Cubic WNiCuAl from first principles

WNiCuAl was derived from TiNiCuAl (F-43m) by replacing Ti by W.

We optimised the atoms and lattice with plane-wave r2SCAN in VASP, keeping the symmetry. For comparison we relaxed it with PBEsol (VASP).

Computing times, on virtual CPUs of a shared Intel Xeon server
Method | k-points | One run
r2SCAN (VASP) | 11×11×11 | not given
PBEsol (VASP) | 11×11×11 | not given
MS2 (GPAW) | 11×11×11 | 3.7 min on 2 CPUs
HLE17 (VASP) | 11×11×11 | not given
HSE06 (VASP) | 10×10×10 | not given
MN12-SX (VASP) | 10×10×10 | not given
One run is the wall time to compute the 4-atom cell from scratch, at fixed geometry with those k-points, plus any analysis of its bands, orbitals and charges, which differs between methods. HSE06 (VASP) takes its exact exchange from every second k-point along each axis. MN12-SX (VASP) takes its exact exchange from every second k-point along each axis.

The properties listed below are for a state with no moment on Ni. The thermal expansion is from quasi-harmonic theory to first order, for the perfect crystal. Against 74 measured crystals, r2SCAN's mean coefficient was typically 10% off, and one time in ten 30% or more. PBEsol's was no worse, at 9% and 21%. The phonons were computed in supercells, with k-meshes of their own and a smearing of 0.3 eV. The heat capacity is that of harmonic phonons and any free electrons at the static lattice, with the work of expansion. Against 65 measured crystals, the heat capacity in r2SCAN or PBEsol was typically 1.5% off, and one time in ten 5% or more.

The crystal is cubic (F-43m). Its primitive cell in POSCAR format:
WNiCuAl
1.0
0 2.9594 2.9594
2.9594 0 2.9594
2.9594 2.9594 0
Al W Ni Cu
1 1 1 1
Direct
0.5 0.5 0.5
0 0 0
0.75 0.75 0.75
0.25 0.25 0.25

Property | Method and value
Formation energy (eV/atom) | r2SCAN gives 0.088, PBEsol gives 0.067
Volume per atom (Å³) | r2SCAN gives 12.96, PBEsol gives 12.86
Mean linear thermal expansion coefficient at 300 K (10⁻⁶/K) | r2SCAN gives 10.6, PBEsol gives 11.1
Heat capacity at constant pressure at 300 K (J/(K·mol of atoms)) | r2SCAN gives 24.4, PBEsol gives 24.5

It has no band gap in r2SCAN, and the states at the Fermi level are mainly W d and Ni d. It has none in HSE06 or MN12-SX either. The force field EAM disagrees on the volume per atom, giving 13.94 Å³.

At 0 K, r2SCAN finds no imaginary vibration at the zone centre. In r2SCAN it is unstable against its elements.